Relaxed structures: B7N4P3

The amount of C in B7N4P3 was varied, by putting it in place of one N atom (site 3 of 4) in cells of 28 and 14 atoms. In each cell the atoms and the lattice relaxed.

B7N4P3 (Imm2), relaxed in PBEsol:
{"group": "Imm2", "cell": {"a": 2.839, "b": 2.839, "c": 28.213}, "sites": [["B", "2a", 0, 0, 0.1324], ["B", "2a", 0, 0, 0.304], ["B", "2a", 0, 0, 0.4245], ["B", "2a", 0, 0, 0.572], ["B", "2a", 0, 0, 0.7182], ["B", "2a", 0, 0, 0.8642], ["B", "2a", 0, 0, 0.9848], ["N", "2b", 0, 0.5, 0.3343], ["N", "2b", 0, 0.5, 0.4544], ["N", "2b", 0, 0.5, 0.6022], ["N", "2b", 0, 0.5, 0.8944], ["P", "2b", 0, 0.5, 0.0284], ["P", "2b", 0, 0.5, 0.176], ["P", "2b", 0, 0.5, 0.7604]]}

B7N4P3 (Imm2), relaxed in r2SCAN+D3(BJ):
{"group": "Imm2", "cell": {"a": 2.842, "b": 2.842, "c": 28.153}, "sites": [["B", "2a", 0, 0, 0.1328], ["B", "2a", 0, 0, 0.3035], ["B", "2a", 0, 0, 0.4245], ["B", "2a", 0, 0, 0.5718], ["B", "2a", 0, 0, 0.7181], ["B", "2a", 0, 0, 0.8641], ["B", "2a", 0, 0, 0.9852], ["N", "2b", 0, 0.5, 0.3341], ["N", "2b", 0, 0.5, 0.4545], ["N", "2b", 0, 0.5, 0.6023], ["N", "2b", 0, 0.5, 0.8943], ["P", "2b", 0, 0.5, 0.0285], ["P", "2b", 0, 0.5, 0.1761], ["P", "2b", 0, 0.5, 0.7601]]}

C substituting for N (site 3 of 4) in B7N4P3 (Imm2), 12.5% C, relaxed in r2SCAN:
28
Lattice="2.8541 2.8156 0 2.8541 -2.8156 0 -1.427 -1.4078 -14.3204" pbc="T T T"
B 1.427 -1.409 -13.897
B 4.281 -1.407 -13.897
N 1.427 0 -13.053
N 1.427 -2.816 -13.05
B 0.004 0 -12.172
B 2.85 0 -12.172
N 0 -1.408 -11.345
N 2.854 -1.408 -11.345
B 1.427 -1.388 -10.456
B 1.427 1.388 -10.456
N 1.427 -2.816 -9.567
C 1.427 0 -9.55
B 2.836 -2.816 -8.759
B 2.872 0 -8.759
P 0 -1.408 -7.396
P 2.854 -1.408 -7.396
B 1.427 -1.394 -6.22
B 1.427 1.394 -6.22
P 1.427 0 -4.997
P 4.281 0 -5.016
B 2.852 -2.815 -3.767
B 2.857 0 -3.767
N 2.854 -1.408 -2.917
N 2.854 1.408 -2.917
B 1.427 -1.407 -2.041
B 1.427 1.407 -2.041
P 1.427 0 -0.816
P 4.281 0 -0.817

C substituting for N (site 3 of 4) in B7N4P3 (Imm2), 12.5% C, relaxed in PBEsol:
28
Lattice="2.8398 2.8042 0 2.8399 -2.8042 0 -1.4199 -1.4021 -14.3044" pbc="T T T"
B 1.42 -1.403 -13.867
B 4.26 -1.401 -13.867
N 1.42 -2.804 -13.029
N 1.42 0 -13.033
B 0.005 0 -12.156
B 2.835 0 -12.156
N 0 -1.402 -11.33
N 2.84 -1.402 -11.33
B 1.42 -1.387 -10.447
B 1.42 1.387 -10.447
N 1.42 -2.804 -9.563
C 1.42 0 -9.541
B 2.818 -2.804 -8.758
B 2.862 0 -8.758
P 0 -1.402 -7.401
P 2.84 -1.402 -7.401
B 1.42 -1.387 -6.217
B 1.42 1.386 -6.217
P 1.42 0 -4.99
P 4.26 0 -5.013
B 2.837 -2.804 -3.752
B 2.843 0 -3.752
N 2.84 -1.402 -2.911
N 2.84 1.402 -2.911
B 1.419 -1.401 -2.047
B 1.42 1.401 -2.047
P 1.42 0 -0.811
P 4.26 0 -0.813

C substituting for N (site 3 of 4) in B7N4P3 (Imm2), 12.5% C, relaxed in r2SCAN+D3(BJ):
28
Lattice="2.8445 2.8061 0 2.8445 -2.8061 0 -1.4222 -1.4031 -14.2786" pbc="T T T"
B 1.422 -1.404 -13.855
B 4.267 -1.402 -13.855
N 1.422 -2.806 -13.011
N 1.422 0 -13.014
B 0.004 0 -12.136
B 2.841 0 -12.136
N 0 -1.403 -11.311
N 2.844 -1.403 -11.311
B 1.422 -1.384 -10.426
B 1.422 1.384 -10.426
N 1.422 -2.806 -9.539
C 1.422 0 -9.522
B 2.826 -2.806 -8.733
B 2.863 0 -8.733
P 0 -1.403 -7.375
P 2.844 -1.403 -7.375
B 1.422 -1.389 -6.202
B 1.422 1.389 -6.202
P 1.422 0 -4.982
P 4.267 0 -5.002
B 2.842 -2.806 -3.755
B 2.847 0 -3.755
N 2.844 -1.403 -2.909
N 2.844 1.403 -2.909
B 1.422 -1.402 -2.037
B 1.423 1.402 -2.037
P 1.422 0 -0.814
P 4.267 0 -0.815

C substituting for N (site 3 of 4) in B7N4P3 (Imm2), 25% C, relaxed in r2SCAN:
14
Lattice="0 -2.8059 0 -2.8579 0 0 1.4289 -1.403 -14.4533" pbc="T T T"
B -1.429 -1.403 -14.014
N -1.429 -2.806 -13.189
B 0 -2.806 -12.28
N 0 -1.403 -11.483
B -1.429 -1.403 -10.56
C -1.429 -2.806 -9.645
B 0 -2.806 -8.896
P 0 -1.403 -7.436
B -1.429 -1.403 -6.249
P -1.429 -2.806 -5.039
B 0 -2.806 -3.785
N 0 -1.403 -2.936
B -1.429 -1.403 -2.056
P -1.429 -2.806 -0.832

C substituting for N (site 3 of 4) in B7N4P3 (Imm2), 25% C, relaxed in PBEsol:
14
Lattice="0 -2.7937 0 -2.8424 0 0 1.4212 -1.3968 -14.4435" pbc="T T T"
B -1.421 -1.397 -13.991
N -1.421 -2.794 -13.174
B 0 -2.794 -12.27
N 0 -1.397 -11.473
B -1.421 -1.397 -10.561
C -1.421 -2.794 -9.642
B 0 -2.794 -8.897
P 0 -1.397 -7.444
B -1.421 -1.397 -6.249
P -1.421 -2.794 -5.035
B 0 -2.794 -3.771
N 0 -1.397 -2.93
B -1.421 -1.397 -2.064
P -1.421 -2.794 -0.827

C substituting for N (site 3 of 4) in B7N4P3 (Imm2), 25% C, relaxed in r2SCAN+D3(BJ):
14
Lattice="0 -2.7969 0 -2.848 0 0 1.424 -1.3984 -14.4081" pbc="T T T"
B -1.424 -1.398 -13.969
N -1.424 -2.797 -13.147
B 0 -2.797 -12.241
N 0 -1.398 -11.446
B -1.424 -1.398 -10.527
C -1.424 -2.797 -9.613
B 0 -2.797 -8.866
P 0 -1.398 -7.415
B -1.424 -1.398 -6.23
P -1.424 -2.797 -5.024
B 0 -2.797 -3.773
N 0 -1.398 -2.928
B -1.424 -1.398 -2.052
P -1.424 -2.797 -0.83
